Orthorhombic LiTa2O5 from first principles

LiTa2O5 was modelled from LiV2O5 (Pnma) by replacing V by Ta.

Structure relaxed by r2SCAN in the program VASP.

Computing times, on virtual CPUs of a shared Intel Xeon server
Method | k-points | One run
r2SCAN (VASP) | 5×5×4 | 3.2 min on 16 CPUs
TPSS (VASP) | 5×5×4 | 4.3 min on 16 CPUs
HSEsol (VASP) | 3×3×3 | 27 min on 16 CPUs
One run is the wall time to compute the 32-atom cell from scratch, at fixed geometry with those k-points, plus any analysis of its bands, orbitals and charges, which differs between methods.

The cell's proportions changed by 23% as it relaxed. The density of states is a broadened average over interpolated bands, and can be 20% or more from the value at the Fermi level itself. A review of the runs doubts the band gap and density of states, as a missing or small moment may come from starting with too little spin, or none.

Formation energy (eV/atom): r2SCAN gives −2.764
Volume per atom (Å³): r2SCAN gives 12.62
Density of states within 0.4 eV of E_F (states/eV per atom): r2SCAN gives 0.30

It has no band gap in r2SCAN, and the states at the Fermi level are mainly Ta d. The machine-learned potential CHGNet 0.3.0 has no result, as it relaxes the crystal to another structure.

data_LiTa2O5
_symmetry_space_group_name_H-M 'Pnma'
_symmetry_Int_Tables_number 62
_cell_length_a 7.634
_cell_length_b 7.516
_cell_length_c 7.037
_cell_angle_alpha 90
_cell_angle_beta 90
_cell_angle_gamma 90
loop_
_atom_site_label
_atom_site_fract_x
_atom_site_fract_y
_atom_site_fract_z
Li1 0 0 0
O1 0.4405 0.25 0.0183
O2 0.112 0.25 0.8133
O3 0.142 0.0144 0.2215
O4 0.3594 0.25 0.4437
Ta1 0.1395 0.75 0.2527
Ta2 0.1377 0.25 0.3201